Crystal record: HfNb2N3 (P-6m2)

The starting structure is that of NbN (P6_3/mmc), with 1/3 of the Nb replaced by Hf in one ordered arrangement.

Method
The geometry is from r2SCAN (our DFT code, 500 eV cutoff) under symmetry constraints. Values from the hybrid HSE06 (our DFT code) follow a separate relaxation.

Computing times, on virtual CPUs of a shared AMD EPYC server
Method | k-points | One run
r2SCAN (our DFT code) | 12×12×2 | 76 s on 1 CPU
MS2 (VASP) | 12×12×2 | not given
HSE06 (our DFT code) | 11×11×2 | 45 s on 6 CPUs
HSE12s (our DFT code) | 11×11×2 | 53 s on 6 CPUs
PBEsol+DMFT (w2dynamics) | 16×16×2 | not given
One run is the wall time to compute the 12-atom cell from scratch, at fixed geometry with those k-points, plus any analysis of its bands, orbitals and charges, which differs between methods. DMFT's k-points and times are for primitive cells, which can have fewer atoms, and one run covers its bands and all the iterations of its loop.

The resistivity is only the part that phonons cause in a perfect, ordered crystal, by the Boltzmann equation with harmonic phonons and no thermal expansion. In tests, half of 74 compounds measured 1.1 to 2 times r2SCAN's value, or 1.2 to 2.1 times PBEsol's, in part from their defects. A quarter measured more, carbides often several times as much, and a few about a third less than was computed. Spin-orbit coupling is left out, and can matter with Hf: in tests with Ta, W, Re, Ir and Pt, leaving it out put the resistivity 4 to 36% low. The mean over directions is the inverse of the mean conductivity, and is near a polycrystal's value. HSE06 tends to make a metal's bands too wide and its moments too large, so a GGA is often nearer to measurement.

Structure
The crystal is hexagonal (P-6m2). Its primitive cell in POSCAR format:
HfNb2N3
1.0
3.0156 0 0
-1.5078 2.6116 0
0 0 16.6857
N Nb Hf
6 4 2
Direct
0.6667 0.3333 0.7529
0.6667 0.3333 0.5813
0.6667 0.3333 0.083
0.6667 0.3333 0.917
0.6667 0.3333 0.4187
0.6667 0.3333 0.2471
0.3333 0.6667 0.8336
0.3333 0.6667 0.1664
0 0 0
0.3333 0.6667 0.5
0 0 0.6671
0 0 0.3329

Properties
Property | r2SCAN | HSE06
Formation energy (eV/atom) | −1.464 | −1.385
Volume per atom (Å³) | 10.95 | 10.79
Resistivity from phonons at 300 K (mean over directions), in μΩ cm | 45.4 | n/a

It has no band gap in r2SCAN, and the states at the Fermi level are mainly Hf d and Nb d. It has none in HSE06 or HSE12s either. PBEsol in our DFT code disagrees on the resistivity from phonons at 300 K (mean over directions), giving 29.7 μΩ cm. Dynamical mean-field theory (PBEsol+DMFT in w2dynamics; U = 3.1 eV and J = 0.48 eV on Nb d; a static U of 6 eV on N p) describes the paramagnet at 600 K. Such results depend on U and J, and some true Mott insulators stay metals. The paramagnet is a Fermi liquid. It has a mass enhancement of 1.0 and no large unscreened d moment.

Stability
At 0 K, r2SCAN finds no imaginary vibration in a supercell of 600 atoms.